Computed properties of Li6Sb2SeS5 (P1)

Li6Sb2SeS5 was built from Li3SbS3 (R-3) by replacing 16.7% of the S by Se in an ordered pattern.

The geometry is from PBEsol (VASP, 520 eV cutoff). Values from the machine-learned potential PET-OMat-S follow a separate relaxation.

Computing times, on virtual CPUs of a shared server
Method | k-points | One run
PBEsol (VASP) | 4×4×4 | 4.6 min on 2 CPUs
PET-OMat-S | n/a | under 1 s on 1 CPU
One run is the wall time to compute the 14-atom cell from scratch, at fixed geometry with those k-points, plus any analysis of its bands, orbitals and charges, which differs between methods.

The formation energy's elemental references include the S8 molecule.

The crystal is triclinic (P1). Its primitive cell in fractional coordinates:
a, b, c = 7.586, 7.619, 7.635 Å; α, β, γ = 55.4°, 55.4°, 55.7°
Li 0.0896 0.6961 0.3532
Li 0.3147 0.6333 0.9081
Li 0.3783 0.0756 0.6826
Li 0.6331 0.9043 0.3161
Li 0.6715 0.3709 0.1085
Li 0.9028 0.3128 0.6278
Se 0.0482 0.4267 0.77
S 0.2265 0.9596 0.5726
S 0.4297 0.7766 0.0381
S 0.5681 0.2304 0.9682
S 0.7738 0.0362 0.4316
S 0.9605 0.5697 0.2259
Sb 0.1803 0.1766 0.1754
Sb 0.8228 0.8313 0.822

At 0 K, PET-OMat-S finds no imaginary vibration at the zone centre.

Property | Method and value
Band gap (eV) | PBEsol gives 1.94
Formation energy (eV/atom) | PBEsol gives −0.924, PET-OMat-S gives −0.924
Volume per atom (Å³) | PBEsol gives 19.96, PET-OMat-S gives 21.22
Bulk modulus (GPa) | PET-OMat-S gives 20
Harmonic-mean hole mass (m_e) | PBEsol gives 1.02

In PBEsol the gap is nearly direct; the valence edge is mainly S p and Sb s.